Relaxed structures: CO2

Hydrostatic pressure was applied to CO2. The atoms and the lattice relaxed at each pressure.

CO2 (R-3c), relaxed in optB88-vdW (VASP):
{"group": "R-3c", "cell": {"a": 9.735, "c": 12.032}, "sites": [["C", "6b", 0, 0, 0], ["C", "18e", 0, 0.2518, 0.25], ["O", "12c", 0, 0, 0.0975], ["O", "36f", 0.0176, 0.4789, 0.8781]]}

CO2 (R-3c), at 1 GPa, relaxed in optB88-vdW (VASP):
{"group": "R-3c", "cell": {"a": 9.513, "c": 11.751}, "sites": [["C", "6b", 0, 0, 0], ["C", "18e", 0, 0.2512, 0.25], ["O", "12c", 0, 0, 0.0998], ["O", "36f", 0.0168, 0.481, 0.8772]]}

CO2 (R-3c), at 1 GPa, relaxed in HSE06+D3(BJ) (our DFT code):
{"group": "R-3c", "cell": {"a": 9.732, "c": 12.032}, "sites": [["C", "6b", 0, 0, 0], ["C", "18e", 0, 0.2523, 0.25], ["O", "12c", 0, 0, 0.0959], ["O", "36f", 0.0182, 0.4773, 0.8787]]}

CO2 (R-3c), at 2 GPa, relaxed in optB88-vdW (VASP):
{"group": "R-3c", "cell": {"a": 9.361, "c": 11.56}, "sites": [["C", "6b", 0, 0, 0], ["C", "18e", 0, 0.2508, 0.25], ["O", "12c", 0, 0, 0.1014], ["O", "36f", 0.0162, 0.4824, 0.8766]]}

CO2 (R-3c), at 2 GPa, relaxed in HSE06+D3(BJ) (our DFT code):
{"group": "R-3c", "cell": {"a": 9.516, "c": 11.754}, "sites": [["C", "6b", 0, 0, 0], ["C", "18e", 0, 0.2517, 0.25], ["O", "12c", 0, 0, 0.0981], ["O", "36f", 0.0174, 0.4793, 0.8778]]}

CO2 (R-3c), at 3 GPa, relaxed in optB88-vdW (VASP):
{"group": "R-3c", "cell": {"a": 9.246, "c": 11.405}, "sites": [["C", "6b", 0, 0, 0], ["C", "18e", 0, 0.2506, 0.25], ["O", "12c", 0, 0, 0.1027], ["O", "36f", 0.0157, 0.4835, 0.8761]]}

CO2 (R-3c), at 3 GPa, relaxed in r2SCAN+rVV10 (our DFT code):
{"group": "R-3c", "cell": {"a": 9.187, "c": 11.34}, "sites": [["C", "6b", 0, 0, 0], ["C", "18e", 0, 0.2512, 0.25], ["O", "12c", 0, 0, 0.1022], ["O", "36f", 0.0153, 0.4825, 0.8764]]}

CO2 (R-3c), at 3 GPa, relaxed in HSE06+D3(BJ) (our DFT code):
{"group": "R-3c", "cell": {"a": 9.36, "c": 11.561}, "sites": [["C", "6b", 0, 0, 0], ["C", "18e", 0, 0.2513, 0.25], ["O", "12c", 0, 0, 0.0997], ["O", "36f", 0.0169, 0.4808, 0.8772]]}

CO2 (R-3c), at 3 GPa, relaxed in LDA (CP2K):
{"group": "R-3c", "cell": {"a": 9.018, "c": 11.112}, "sites": [["C", "6b", 0, 0, 0], ["C", "18e", 0, 0.2509, 0.25], ["O", "12c", 0, 0, 0.1048], ["O", "36f", 0.0139, 0.4846, 0.8759]]}
